Relaxed structures: MgZn7O8

Biaxial strain was applied to MgZn7O8 in the (10-10) plane. Positive strain is tensile. Indices refer to the conventional cell of the ordered crystal (R3m). On the cubic axes of the simpler crystal in which Mg and Zn aren't told apart, (10-10) is of the type {211}. The atoms and the rest of the lattice relaxed, so that the only stress is the imposed one.

MgZn7O8 (R3m), relaxed in PBE (VASP):
{"group": "R3m", "cell": {"a": 3.272, "c": 64.014}, "sites": [["Mg", "3a", 0, 0, 0.7496], ["O", "3a", 0, 0, 0.0315], ["O", "3a", 0, 0, 0.1561], ["O", "3a", 0, 0, 0.2813], ["O", "3a", 0, 0, 0.4067], ["O", "3a", 0, 0, 0.5312], ["O", "3a", 0, 0, 0.6564], ["O", "3a", 0, 0, 0.7807], ["O", "3a", 0, 0, 0.9062], ["Zn", "3a", 0, 0, 0.0002], ["Zn", "3a", 0, 0, 0.1248], ["Zn", "3a", 0, 0, 0.25], ["Zn", "3a", 0, 0, 0.3754], ["Zn", "3a", 0, 0, 0.4998], ["Zn", "3a", 0, 0, 0.6251], ["Zn", "3a", 0, 0, 0.8749]]}

MgZn7O8 (R3m), -0.5% biaxial strain in the (10-10) plane, relaxed in PBE (VASP):
{"group": "Cm", "cell": {"a": 5.697, "b": 3.256, "c": 21.327, "beta": 95.45}, "sites": [["Mg", "2a", 0.2492, 0.5, 0.2488], ["O", "2a", 0.0316, 0.5, 0.5936], ["O", "2a", 0.032, 0, 0.0946], ["O", "2a", 0.1565, 0, 0.4683], ["O", "2a", 0.157, 0.5, 0.9694], ["O", "2a", 0.2811, 0.5, 0.3423], ["O", "2a", 0.2818, 0, 0.8442], ["O", "2a", 0.4068, 0.5, 0.7189], ["O", "2a", 0.4071, 0, 0.2202], ["Zn", "2a", 0.1242, 0, 0.3742], ["Zn", "2a", 0.1246, 0.5, 0.8752], ["Zn", "2a", 0.2496, 0, 0.7499], ["Zn", "2a", 0.3744, 0.5, 0.6246], ["Zn", "2a", 0.3749, 0, 0.1261], ["Zn", "2a", 0.4992, 0, 0.4993], ["Zn", "2a", 0.4998, 0.5, 0.0004]]}

MgZn7O8 (R3m), -1% biaxial strain in the (10-10) plane, relaxed in PBE (VASP):
{"group": "Cm", "cell": {"a": 5.727, "b": 3.24, "c": 21.234, "beta": 95.85}, "sites": [["Mg", "2a", 0.2488, 0.5, 0.2487], ["O", "2a", 0.0321, 0.5, 0.5937], ["O", "2a", 0.0327, 0, 0.0948], ["O", "2a", 0.1568, 0, 0.4685], ["O", "2a", 0.1576, 0.5, 0.9696], ["O", "2a", 0.2814, 0.5, 0.3425], ["O", "2a", 0.2824, 0, 0.8443], ["O", "2a", 0.4072, 0.5, 0.719], ["O", "2a", 0.4077, 0, 0.2204], ["Zn", "2a", 0.1236, 0, 0.3741], ["Zn", "2a", 0.1241, 0.5, 0.875], ["Zn", "2a", 0.249, 0, 0.7497], ["Zn", "2a", 0.3739, 0.5, 0.6244], ["Zn", "2a", 0.3747, 0, 0.126], ["Zn", "2a", 0.4985, 0, 0.4992], ["Zn", "2a", 0.4994, 0.5, 0.0003]]}

MgZn7O8 (R3m), -1.5% biaxial strain in the (10-10) plane, relaxed in PBE (VASP):
{"group": "Cm", "cell": {"a": 5.757, "b": 3.223, "c": 21.14, "beta": 96.24}, "sites": [["Mg", "2a", 0.2486, 0.5, 0.2485], ["O", "2a", 0.0326, 0.5, 0.5939], ["O", "2a", 0.0335, 0, 0.0949], ["O", "2a", 0.1571, 0, 0.4687], ["O", "2a", 0.1582, 0.5, 0.9697], ["O", "2a", 0.2819, 0.5, 0.3426], ["O", "2a", 0.2829, 0, 0.8444], ["O", "2a", 0.4076, 0.5, 0.7192], ["O", "2a", 0.4084, 0, 0.2205], ["Zn", "2a", 0.123, 0, 0.3739], ["Zn", "2a", 0.1237, 0.5, 0.8748], ["Zn", "2a", 0.2483, 0, 0.7495], ["Zn", "2a", 0.3733, 0.5, 0.6243], ["Zn", "2a", 0.3744, 0, 0.1258], ["Zn", "2a", 0.4978, 0, 0.499], ["Zn", "2a", 0.4988, 0.5, 0.0001]]}

MgZn7O8 (R3m), -1.5% biaxial strain in the (10-10) plane, other dimensions held, relaxed in PBE (VASP):
{"group": "Cm", "cell": {"a": 5.668, "b": 3.223, "c": 21.102, "beta": 95.14}, "sites": [["Mg", "2a", 0.2515, 0, 0.7513], ["O", "2a", 0.0922, 0.5, 0.7796], ["O", "2a", 0.0924, 0, 0.2811], ["O", "2a", 0.2173, 0.5, 0.1558], ["O", "2a", 0.2186, 0, 0.6576], ["O", "2a", 0.3419, 0, 0.0305], ["O", "2a", 0.3429, 0.5, 0.5316], ["O", "2a", 0.4668, 0.5, 0.9052], ["O", "2a", 0.4678, 0, 0.4064], ["Zn", "2a", 0.0006, 0, 0.9996], ["Zn", "2a", 0.0017, 0.5, 0.5008], ["Zn", "2a", 0.1254, 0.5, 0.8739], ["Zn", "2a", 0.1266, 0, 0.3755], ["Zn", "2a", 0.2511, 0.5, 0.2502], ["Zn", "2a", 0.3761, 0, 0.1249], ["Zn", "2a", 0.3771, 0.5, 0.6259]]}
